Relaxed structures: Ru

Biaxial strain was applied to pure Ru in the (10-10) plane. Positive strain is tensile. The atoms and the rest of the lattice relaxed, so that the only stress is the imposed one.

Ru (P63/mmc), -1.5% biaxial strain in the (10-10) plane, relaxed in r2SCAN (VASP):
{"group": "Cmcm", "cell": {"a": 2.668, "b": 4.737, "c": 4.2}, "sites": [["Ru", "4c", 0, 0.3342, 0.75]]}

Ru (P63/mmc), -1.5% biaxial strain in the (10-10) plane, relaxed in PBEsol (VASP):
{"group": "Cmcm", "cell": {"a": 2.652, "b": 4.707, "c": 4.179}, "sites": [["Ru", "4c", 0, 0.3342, 0.75]]}

Ru (P63/mmc), -1.5% biaxial strain in the (10-10) plane, relaxed in LDA (GPAW):
{"group": "Cmcm", "cell": {"a": 2.631, "b": 4.672, "c": 4.145}, "sites": [["Ru", "4c", 0, 0.3342, 0.75]]}

Ru (P63/mmc), -0.75% biaxial strain in the (10-10) plane, relaxed in r2SCAN (VASP):
{"group": "Cmcm", "cell": {"a": 2.688, "b": 4.714, "c": 4.232}, "sites": [["Ru", "4c", 0, 0.3337, 0.75]]}

Ru (P63/mmc), -0.75% biaxial strain in the (10-10) plane, relaxed in PBEsol (VASP):
{"group": "Cmcm", "cell": {"a": 2.672, "b": 4.684, "c": 4.211}, "sites": [["Ru", "4c", 0, 0.3338, 0.75]]}

Ru (P63/mmc), -0.75% biaxial strain in the (10-10) plane, relaxed in LDA (GPAW):
{"group": "Cmcm", "cell": {"a": 2.651, "b": 4.649, "c": 4.177}, "sites": [["Ru", "4c", 0, 0.3337, 0.75]]}

Ru (P63/mmc), +0.75% biaxial strain in the (10-10) plane, relaxed in PBEsol (VASP):
{"group": "Cmcm", "cell": {"a": 2.712, "b": 4.642, "c": 4.274}, "sites": [["Ru", "4c", 0, 0.3329, 0.75]]}

Ru (P63/mmc), +0.75% biaxial strain in the (10-10) plane, relaxed in LDA (GPAW):
{"group": "Cmcm", "cell": {"a": 2.691, "b": 4.606, "c": 4.24}, "sites": [["Ru", "4c", 0, 0.3329, 0.75]]}

Ru (P63/mmc), +1.5% biaxial strain in the (10-10) plane, relaxed in PBEsol (VASP):
{"group": "Cmcm", "cell": {"a": 2.732, "b": 4.621, "c": 4.306}, "sites": [["Ru", "4c", 0, 0.3325, 0.75]]}

Ru (P63/mmc), +1.5% biaxial strain in the (10-10) plane, relaxed in LDA (GPAW):
{"group": "Cmcm", "cell": {"a": 2.711, "b": 4.585, "c": 4.271}, "sites": [["Ru", "4c", 0, 0.3325, 0.75]]}

Ru (P63/mmc), +1.5% biaxial strain in the (10-10) plane, other dimensions held, relaxed in r2SCAN (VASP):
{"group": "Cmcm", "cell": {"a": 2.749, "b": 4.691, "c": 4.328}, "sites": [["Ru", "4c", 0, 0.3329, 0.75]]}

Ru (P63/mmc), +1.5% biaxial strain in the (10-10) plane, other dimensions held, relaxed in PBEsol (VASP):
{"group": "Cmcm", "cell": {"a": 2.732, "b": 4.663, "c": 4.306}, "sites": [["Ru", "4c", 0, 0.3329, 0.75]]}

Ru (P63/mmc), +1.5% biaxial strain in the (10-10) plane, other dimensions held, relaxed in LDA (GPAW):
{"group": "Cmcm", "cell": {"a": 2.711, "b": 4.627, "c": 4.271}, "sites": [["Ru", "4c", 0, 0.3329, 0.75]]}
